Relaxed structures: Mg5Ni

Films of Mg5Ni were cut with (110) or (101) faces. Each has the bulk's composition, and bare surfaces. The in-plane lattice was held at the bulk's, and all atoms relaxed.

Mg5Ni (P4/mmm), relaxed in PBEsol:
{"group": "P4/mmm", "cell": {"a": 3.122, "c": 11.89}, "sites": [["Mg", "1a", 0, 0, 0], ["Mg", "2g", 0, 0, 0.3786], ["Mg", "2h", 0.5, 0.5, 0.1888], ["Ni", "1d", 0.5, 0.5, 0.5]]}

Mg5Ni (P4/mmm), relaxed in r2SCAN+rVV10:
{"group": "P4/mmm", "cell": {"a": 3.127, "c": 11.809}, "sites": [["Mg", "1a", 0, 0, 0], ["Mg", "2g", 0, 0, 0.378], ["Mg", "2h", 0.5, 0.5, 0.189], ["Ni", "1d", 0.5, 0.5, 0.5]]}

The (110) surface of Mg5Ni (P4/mmm), 8.8 Å film, relaxed in r2SCAN:
24
Lattice="11.8375 0 0 0 4.4317 0 0 0 19.6103" pbc="T T F"
Mg 2.279 0 6.424
Mg 9.559 0 6.424
Mg 0 2.216 6.414
Mg 4.469 2.216 6.488
Mg 7.368 2.216 6.488
Ni 5.919 0 6.8
Mg 0 0 8.65
Mg 2.186 2.216 8.679
Ni 5.919 2.216 8.666
Mg 9.651 2.216 8.679
Mg 4.426 0 8.771
Mg 7.411 0 8.771
Mg 4.426 2.216 10.839
Mg 7.411 2.216 10.839
Mg 2.186 0 10.932
Ni 5.919 0 10.944
Mg 9.651 0 10.932
Mg 0 2.216 10.96
Ni 5.919 2.216 12.811
Mg 4.469 0 13.122
Mg 7.368 0 13.122
Mg 0 0 13.196
Mg 2.279 2.216 13.186
Mg 9.559 2.216 13.186

The (110) surface of Mg5Ni (P4/mmm), 8.8 Å film, relaxed in PBEsol:
24
Lattice="11.8908 0 0 0 4.4151 0 0 0 19.6103" pbc="T T F"
Mg 2.291 0 6.416
Mg 9.6 0 6.416
Mg 0 2.208 6.392
Mg 4.494 2.208 6.491
Mg 7.397 2.208 6.491
Ni 5.945 0 6.833
Mg 0 0 8.645
Mg 2.188 2.208 8.677
Ni 5.945 2.208 8.652
Mg 9.703 2.208 8.677
Mg 4.443 0 8.787
Mg 7.448 0 8.787
Mg 4.443 2.208 10.824
Mg 7.448 2.208 10.824
Mg 2.188 0 10.933
Mg 9.703 0 10.933
Ni 5.945 0 10.958
Mg 0 2.208 10.965
Ni 5.945 2.208 12.777
Mg 4.494 0 13.12
Mg 7.397 0 13.12
Mg 0 0 13.218
Mg 2.291 2.208 13.194
Mg 9.6 2.208 13.194

The (110) surface of Mg5Ni (P4/mmm), 8.8 Å film, relaxed in r2SCAN+rVV10:
24
Lattice="11.8107 0 0 0 4.422 0 0 0 19.6103" pbc="T T F"
Mg 2.277 0 6.415
Mg 9.534 0 6.415
Mg 0 2.211 6.403
Mg 4.46 2.211 6.486
Mg 7.351 2.211 6.486
Ni 5.905 0 6.808
Mg 0 0 8.648
Mg 2.181 2.211 8.677
Ni 5.905 2.211 8.668
Mg 9.63 2.211 8.677
Mg 4.413 0 8.774
Mg 7.397 0 8.774
Mg 4.413 2.211 10.837
Mg 7.397 2.211 10.837
Mg 2.181 0 10.933
Ni 5.905 0 10.942
Mg 9.63 0 10.933
Mg 0 2.211 10.962
Ni 5.905 2.211 12.802
Mg 4.46 0 13.124
Mg 7.351 0 13.124
Mg 0 0 13.207
Mg 2.277 2.211 13.196
Mg 9.534 2.211 13.196

The (101) surface of Mg5Ni (P4/mmm), 9.0 Å film, relaxed in r2SCAN:
18
Lattice="12.2451 0 0 0 3.1337 0 0 0 21.3146" pbc="T T F"
Mg 5.33 0 6.118
Mg 2.394 1.567 6.694
Mg 12.006 0 7.581
Ni 4.757 1.567 7.92
Mg 9.263 1.567 8.254
Mg 3.241 0 9.132
Mg 6.364 0 9.186
Mg 0.913 1.567 10.058
Mg 10.683 0 10.657
Ni 4.56 1.567 10.657
Mg 8.207 1.567 11.257
Mg 2.757 0 12.129
Mg 5.88 0 12.182
Mg 12.103 1.567 13.06
Ni 4.364 1.567 13.394
Mg 9.36 0 13.733
Mg 6.726 1.567 14.62
Mg 3.791 0 15.197

The (101) surface of Mg5Ni (P4/mmm), 9.0 Å film, relaxed in PBEsol:
18
Lattice="12.2938 0 0 0 3.1219 0 0 0 21.3146" pbc="T T F"
Mg 5.387 0 6.161
Mg 2.432 1.561 6.677
Mg 12.077 0 7.595
Ni 4.753 1.561 7.961
Mg 9.286 1.561 8.226
Mg 3.219 0 9.149
Mg 6.377 0 9.192
Mg 0.9 1.561 10.094
Mg 10.725 0 10.657
Ni 4.579 1.561 10.657
Mg 8.257 1.561 11.22
Mg 2.78 0 12.122
Mg 5.938 0 12.166
Mg 12.165 1.561 13.088
Ni 4.404 1.561 13.353
Mg 9.374 0 13.72
Mg 6.725 1.561 14.638
Mg 3.77 0 15.154

The (101) surface of Mg5Ni (P4/mmm), 9.0 Å film, relaxed in r2SCAN+rVV10:
18
Lattice="12.2175 0 0 0 3.1268 0 0 0 21.3146" pbc="T T F"
Mg 5.36 0 6.134
Mg 2.405 1.563 6.689
Mg 11.982 0 7.578
Ni 4.755 1.563 7.929
Mg 9.232 1.563 8.251
Mg 3.233 0 9.13
Mg 6.355 0 9.198
Mg 0.911 1.563 10.053
Mg 10.659 0 10.657
Ni 4.55 1.563 10.657
Mg 8.19 1.563 11.262
Mg 2.746 0 12.116
Mg 5.867 0 12.184
Mg 12.086 1.563 13.063
Ni 4.345 1.563 13.385
Mg 9.336 0 13.736
Mg 6.695 1.563 14.626
Mg 3.741 0 15.18
